Relaxed structures: KNbO3

In KNbO3, one K atom in 7 was replaced by Zr, La or Ta. All runs used one cell of 35 atoms, in which the atoms and the lattice relaxed.

Zr substituting for K in KNbO3 (R3m), 1 in 7, relaxed in r2SCAN (doubtful: the result may have an error that comes from the set-up or the analysis):
35
Lattice="-0.0236 -0.0034 -6.9705 2.8813 -8.1631 2.3291 -8.5367 1.6601 2.2957" pbc="T T T"
O -4.261 -0.774 -4.685
O 1.539 -5.879 -4.642
O -2.918 -3.282 -4.566
K 0.013 -3.295 -4.587
O -1.412 -0.888 -4.527
Nb -5.676 -0.027 -3.525
Nb -2.781 -4.87 -3.375
K 0.039 -6.531 -2.273
O -4.46 -4.367 -2.3
O 1.413 -4.054 -2.314
O -1.469 -4.018 -2.259
O -5.647 -1.694 -2.336
K -2.844 -1.614 -2.282
O -4.247 0.769 -2.254
O -2.828 -6.531 -2.243
O -7.107 0.771 -2.23
O -0.09 -1.423 -1.992
Nb -8.517 1.602 -1.292
Nb -5.7 -3.154 -1.077
Nb -0.016 -3.208 -1.026
O -5.684 -4.932 0.022
O -4.237 -2.433 -0.02
K -5.724 0.023 0.049
O -2.472 -0.029 -0.007
O 1.562 -7.245 0.125
K -2.864 -4.895 0.053
O 0.003 -4.925 0.06
O -1.391 -2.549 0.162
Nb -0.106 -6.504 1.178
Nb -2.803 -1.667 1.217
K -5.672 -3.145 2.269
O -1.409 -5.746 2.401
O -7.098 -0.806 2.373
O -4.387 -5.726 2.527
Zr -5.834 -5.908 4.055

Zr substituting for K in KNbO3 (R3m), 1 in 7, relaxed in PBEsol (doubtful: the result may have an error that comes from the set-up or the analysis):
35
Lattice="-0.0234 0.0005 -6.9471 2.8734 -8.1359 2.3258 -8.5035 1.6566 2.2871" pbc="T T T"
O -4.241 -0.763 -4.673
O 1.526 -5.845 -4.621
K 0.013 -3.282 -4.573
O -2.909 -3.266 -4.549
O -1.408 -0.886 -4.506
Nb -5.653 -0.026 -3.503
Nb -2.775 -4.858 -3.362
K 0.038 -6.508 -2.262
O -4.449 -4.349 -2.294
O -1.461 -3.996 -2.25
O 1.403 -4.03 -2.303
O -5.621 -1.684 -2.331
K -2.832 -1.608 -2.272
O -2.813 -6.503 -2.229
O -7.076 0.767 -2.222
O -4.23 0.763 -2.246
O -0.095 -1.394 -1.962
Nb -8.483 1.603 -1.279
Nb -5.678 -3.152 -1.074
Nb -0.013 -3.202 -1.024
O -5.659 -4.906 0.023
O -4.216 -2.42 -0.019
O -2.434 -0.028 -0.015
O 1.561 -7.202 0.115
K -2.848 -4.878 0.053
O 0.002 -4.906 0.059
K -5.704 0.021 0.053
O -1.386 -2.546 0.167
Nb -0.094 -6.481 1.181
Nb -2.79 -1.667 1.217
K -5.645 -3.128 2.262
O -1.402 -5.729 2.397
O -7.067 -0.806 2.367
O -4.358 -5.702 2.512
Zr -5.818 -5.893 4.038

La substituting for K in KNbO3 (R3m), 1 in 7, relaxed in r2SCAN:
{"group": "R-3", "cell": {"a": 14.984, "c": 6.939}, "sites": [["K", "18f", 0.048, 0.8093, 0.6649], ["La", "3a", 0, 0, 0], ["Nb", "3b", 0, 0, 0.5], ["Nb", "18f", 0.0484, 0.8081, 0.1662], ["O", "9e", 0, 0.5, 0], ["O", "18f", 0.0225, 0.9071, 0.3247], ["O", "18f", 0.0232, 0.4054, 0.3364], ["O", "18f", 0.0684, 0.2068, 0.0013]]}

La substituting for K in KNbO3 (R3m), 1 in 7, relaxed in PBEsol:
{"group": "R3", "cell": {"a": 14.934, "c": 6.917}, "sites": [["K", "9b", 0.0479, 0.2387, 0.6569], ["K", "9b", 0.1425, 0.7146, 0.9937], ["La", "3a", 0, 0, 0.9921], ["Nb", "3a", 0, 0, 0.492], ["Nb", "9b", 0.0482, 0.2399, 0.1581], ["Nb", "9b", 0.1417, 0.7149, 0.4925], ["O", "9b", 0, 0.5, 0.992], ["O", "9b", 0.0224, 0.1152, 0.3164], ["O", "9b", 0.0232, 0.6177, 0.3289], ["O", "9b", 0.0682, 0.8618, 0.9936], ["O", "9b", 0.0722, 0.3565, 0.9884], ["O", "9b", 0.1152, 0.0929, 0.6675], ["O", "9b", 0.1952, 0.4603, 0.657]]}

Ta substituting for K in KNbO3 (R3m), 1 in 7, spin-polarized, relaxed in r2SCAN (doubtful: the result may have an error that comes from the set-up or the analysis):
35
Lattice="-0.0461 0.0354 -6.9898 2.8105 -8.2634 2.3897 -8.5029 1.5923 2.2661" pbc="T T T"
O -2.935 -3.306 -4.609
K -0.044 -3.251 -4.572
O -4.38 -0.802 -4.636
O -1.507 -0.812 -4.576
O 1.319 -5.733 -4.508
Nb -2.851 -4.803 -3.468
Nb -5.605 -0.05 -3.337
O -3.186 -6.637 -2.284
O -4.324 -4.128 -2.278
O -1.468 -4.138 -2.252
O -5.736 -1.66 -2.324
K -2.85 -1.637 -2.266
O -7.145 0.81 -2.255
K -0.087 -6.623 -2.248
O 1.362 -4.064 -2.201
O -0.008 -1.499 -2.069
Nb 2.663 -8.202 -1.239
Nb -5.724 -3.34 -1.126
Nb -0.089 -3.458 -1.039
K -5.558 -0.104 -0.065
O -4.298 -2.495 0.025
O -2.859 -0.015 0.047
O -1.474 -7.438 0.067
O 1.396 -7.42 0.144
O -5.74 -4.976 0.073
K -2.913 -4.997 0.08
O -0.001 -4.936 0.119
O -1.481 -2.518 0.072
Nb -2.897 -1.67 1.125
Nb 0.048 -6.638 1.364
Ta -7.754 1.166 1.644
O -7.252 -0.617 2.328
O -1.484 -5.805 2.428
K -5.699 -3.351 2.377
O -4.383 -5.916 2.571

Ta substituting for K in KNbO3 (R3m), 1 in 7, spin-polarized, relaxed in PBEsol (doubtful: the result may have an error that comes from the set-up or the analysis):
35
Lattice="-0.0027 0.0125 -6.9676 2.748 -8.1921 2.3384 -8.4415 1.5638 2.3162" pbc="T T T"
O -2.884 -3.293 -4.581
K -0.043 -3.237 -4.569
O -4.36 -0.832 -4.625
O 1.282 -5.677 -4.479
O -1.519 -0.787 -4.516
Nb -2.837 -4.816 -3.44
Nb -5.561 -0.054 -3.347
O -3.235 -6.594 -2.296
K -0.1 -6.571 -2.274
O -4.338 -4.147 -2.29
O -5.703 -1.659 -2.308
O -1.46 -4.137 -2.231
K -2.822 -1.649 -2.24
O 0.047 -1.578 -2.154
O -7.066 0.794 -2.204
Nb 2.659 -8.154 -1.282
Nb -5.697 -3.315 -1.101
Nb -0.074 -3.423 -1.044
O -1.436 -7.399 0.008
O -4.264 -2.498 0.027
K -5.538 -0.105 -0.045
K -2.897 -4.966 0.081
O 0.04 -4.953 0.091
O -5.756 -4.938 0.125
O -7.069 -2.471 0.116
O -1.474 -2.498 0.072
O -2.871 -0.019 0.091
O 1.649 -7.516 0.427
Nb -2.89 -1.675 1.152
Nb 0.006 -6.584 1.371
Ta -7.825 1.218 1.581
O -1.475 -5.761 2.4
K -5.661 -3.345 2.395
O -7.27 -0.555 2.364
O -4.277 -5.898 2.465
